Relaxed structures: HgZnTe2

In HgZnTe2, every Te atom was replaced by S or Se. Each began in the structure of HgZnTe2, and the atoms and the lattice relaxed within its symmetry.

HgZnTe2 (C2/m), unstable to distortion according to a learned potential, relaxed in rev-vdW-DF2 (VASP):
{"group": "C2/m", "cell": {"a": 7.746, "b": 4.473, "c": 14.43, "beta": 90.14}, "sites": [["Hg", "4i", 0.1648, 0.5, 0.07], ["Te", "4i", 0.1652, 0.5, 0.3732], ["Te", "4i", 0.1685, 0.5, 0.8505], ["Zn", "4i", 0.1679, 0.5, 0.5679]]}

HgZnTe2 (C2/m), unstable to distortion according to a learned potential, relaxed in PBEsol+D3(BJ) (SIESTA):
{"group": "C2/m", "cell": {"a": 7.493, "b": 4.324, "c": 13.639, "beta": 90.01}, "sites": [["Hg", "4i", 0.1664, 0.5, 0.9369], ["Te", "4i", 0.1667, 0.5, 0.6367], ["Te", "4i", 0.1669, 0.5, 0.1575], ["Zn", "4i", 0.1666, 0.5, 0.4368]]}

HgZnS2 (started in P-3m1), unstable to distortion according to a learned potential, relaxed in PBEsol+D3(BJ) (SIESTA) (doubtful: it relaxed to a cell whose proportions differ from the given one's by over 8%):
{"group": "C2/m", "cell": {"a": 7.292, "b": 4.209, "c": 11.152, "beta": 90.01}, "sites": [["Hg", "4i", 0.1668, 0.5, 0.8787], ["S", "4i", 0.1665, 0.5, 0.1483], ["S", "4i", 0.1667, 0.5, 0.6149], ["Zn", "4i", 0.1666, 0.5, 0.3912]]}

HgZnSe2 (started in P-3m1), unstable to distortion according to a learned potential, relaxed in PBEsol+D3(BJ) (SIESTA):
{"group": "C2/m", "cell": {"a": 7.215, "b": 4.163, "c": 12.521, "beta": 90.04}, "sites": [["Hg", "4i", 0.1663, 0.5, 0.0746], ["Se", "4i", 0.1666, 0.5, 0.3703], ["Se", "4i", 0.1668, 0.5, 0.8405], ["Zn", "4i", 0.1666, 0.5, 0.5749]]}

HgZnSe2 (C2/m), held on the lattice of HgZnTe2, relaxed in rev-vdW-DF2 (VASP):
{"group": "C2/m", "cell": {"a": 7.748, "b": 4.472, "c": 14.43, "beta": 90.01}, "sites": [["Hg", "4i", 0.1666, 0.5, 0.9109], ["Se", "4i", 0.1666, 0.5, 0.1334], ["Se", "4i", 0.1667, 0.5, 0.6055], ["Zn", "4i", 0.1666, 0.5, 0.4277]]}

HgZnSe2 (C2/m), held on the lattice of HgZnTe2, relaxed in PBEsol+D3(BJ) (SIESTA):
{"group": "C2/m", "cell": {"a": 7.493, "b": 4.325, "c": 13.639, "beta": 90.01}, "sites": [["Hg", "4i", 0.1671, 0.5, 0.916], ["Se", "4i", 0.1662, 0.5, 0.1422], ["Se", "4i", 0.1667, 0.5, 0.6162], ["Zn", "4i", 0.1665, 0.5, 0.4277]]}
